Magnetic moments of Cr2TlO5 (Pmn21)

The starting structure is that of NaV2O5 (Pmn21), with V replaced by Cr, and Na replaced by Tl.

VASP relaxed the atoms and the lattice in PBE+U, with PBE PAW potentials (O, Cr_pv, Tl_d), a 520 eV cutoff, Gaussian smearing of 0.05 eV, U = 3.7 eV on Cr d and 6×4×2 k-points along the computed cell's own vectors. r2SCAN was run once at that geometry, with no U, from the same starting spins. Its potential for Cr has the 3p shell in the core. The spins are collinear and spin–orbit coupling is left out, so no moment has an orbital part. An atom's moment is the part within a sphere round it, so the atoms' moments needn't add up to the cell's. In a test, such moments on V to Ni lay typically 0.2 to 0.4 μB from measured ordered moments. In a test, a search of spin orders like the one below ended with antiparallel spins for three in four known antiferromagnets, and with parallel ones for seven in eight ferromagnets.

Computing times, on virtual CPUs of a shared Intel Xeon server
Method | k-points | Work | Runs | Total CPU time
PBE+U (VASP) | 6×4×2 | 1 cell of 16 atoms, relaxed | 16 | 7 h
r2SCAN (VASP) | 6×4×2 | 1 cell of 16 atoms, fixed geometry | 1 | 89 min
A total includes any relaxation, mostly from another method's geometry, and further runs for band edges, spin states, other properties or references, whose cells and meshes can differ.

The atoms moved far, or the cell changed much in shape, as it relaxed. So its bonds may not be those of the starting structure. The PBE+U formation energy is against the pure elements, each relaxed by the same method but with no U on Cr. It includes the fitted corrections of Wang et al. (2021) that the Materials Project uses: −0.687 eV for each O and −1.999 eV for each Cr. In a test on known compounds, such values lay typically 0.05 eV per atom from measured enthalpies, and over 0.18 in one case of ten. It doesn't show whether the crystal is stable against other compounds.

The crystal is orthorhombic (Pmn21). Its 16-atom cell in JSON:
{"lattice_angstrom": [[3.88, 0.0, 0.0], [0.0, 6.9097, 0.0], [0.0, 0.0, 10.3395]], "species": ["O", "O", "O", "O", "O", "O", "O", "O", "O", "O", "Cr", "Cr", "Cr", "Cr", "Tl", "Tl"], "fractional": [[0.0, 0.5213, 0.9974], [0.5, 0.4787, 0.4974], [0.5, 0.483, 0.816], [0.5, 0.428, 0.1855], [0.0, 0.572, 0.6855], [0.0, 0.517, 0.316], [0.0, 0.2029, 0.8149], [0.0, 0.148, 0.1422], [0.5, 0.852, 0.6422], [0.5, 0.7971, 0.3149], [0.0, 0.395, 0.1548], [0.5, 0.5672, 0.3367], [0.0, 0.4328, 0.8367], [0.5, 0.605, 0.6548], [0.5, 0.9477, 0.0522], [0.0, 0.0523, 0.5522]]}

Spin moments in μB, in the same order of atoms:
PBE+U: −0.04 0.04 0.07 −0.03 0.03 −0.07 0.14 −0.09 0.09 −0.14 2.07 1.16 −1.16 −2.07 0.00 0.00
r2SCAN: −0.06 0.06 0.06 −0.01 0.01 −0.06 0.14 −0.06 0.06 −0.14 1.91 1.08 −1.08 −1.91 0.00 0.00

Property | Method and value
Net spin moment of the 16-atom cell | PBE+U gives 0.00 μB, r2SCAN gives 0.00 μB
Formation energy | PBE+U gives −1.683 eV/atom
Volume | PBE+U gives 17.33 Å³ per atom

In PBE+U the state given has antiparallel spins that cancel, and a gap at the computed k-points. Its spins started with sizes of 4 μB on Cr. The crystal was first relaxed from a start with parallel spins, and two other patterns of signs were then tried at that geometry. The lower lay 9 meV per atom of Cr below the first state, so it was relaxed in its turn and is the one given. The first had parallel spins, with a net moment of 6.00 μB for this cell. So small a difference leaves the true order open. The relaxation kept the symmetry of the atoms and their starting spins. Any distortions of under 0.02 Å were then averaged out.